KZn2InSe4 (I222)

This crystal was built from KHg2InSe4 (I222) by replacing Hg by Zn.

Method
Our DFT code relaxed the cell in r2SCAN, with our DFT code's soft PAW datasets, plane waves to 500 eV, Gaussian smearing of 0.02 eV. That geometry also served for G0W0@HSE06 (VASP). A copy was also relaxed with PBEsol (our DFT code).

Computing times, on virtual CPUs of a shared Intel Xeon server
Method | k-points | One run
r2SCAN (our DFT code) | 5×5×5 | 2.6 min on 1 CPU
PBEsol (our DFT code) | 5×5×5 | 95 s on 1 CPU
HSE06 (our DFT code) | 3×3×3 | 2.6 min on 1 CPU
G0W0@HSE06 (VASP) | 2×2×2 | not given
evGW0@r2SCAN (VASP) | 2×2×2 | not given
One run is the wall time to compute the 8-atom cell from scratch, at fixed geometry with those k-points, plus any analysis of its bands, orbitals and charges, which differs between methods. Semilocal runs correct the energies, forces and stresses of HSE06 (our DFT code) for a coarse k-mesh, and a single run's time leaves them out.

A machine-learned potential finds that this structure, once disturbed, distorts and gains at least 75 meV per atom. The G0W0@HSE06 gap is rough, as its basis and k-mesh aren't fully converged.

Structure
The crystal is orthorhombic, I222 (No. 23), with a = 6.667 Å, b = 7.764 Å, c = 8.765 Å. Its sites are K 2a (0, 0, 0); Se 8k (0.233, 0.187, 0.330); In 2c (0, 0, 1/2); Zn 4j (0, 1/2, 0.182). K has 8 Se at 3.36 to 3.59 Å; In has 4 Se at 2.60 Å.

Properties
Property | r2SCAN | G0W0@HSE06 | PBEsol
Band gap (eV) | 1.98 | 3.07 | 1.44
Formation energy (eV/atom) | −0.806 | n/a | −0.610
Volume per atom (Å³) | 28.36 | n/a | 27.06
Harmonic-mean electron mass (m_e) | 0.245 | n/a | 0.220
Long-wavelength refractive index | 2.36 | n/a | 2.60
Highest TO phonon at Γ (cm⁻¹) | 326 | n/a | 318

In r2SCAN the gap is direct; the valence edge is mainly Se p. The self-consistent evGW0@r2SCAN in the program VASP gives a band gap of 3.01 eV. SOGGA11 in the program VASP has no result, as its relaxation didn't settle in 14 steps. Local-orbital PBEsol+D3 in the program SIESTA has no result, as it relaxes the crystal to another structure.

Stability
At 0 K, r2SCAN finds it unstable, with imaginary vibration at the zone centre (down to 61i cm⁻¹).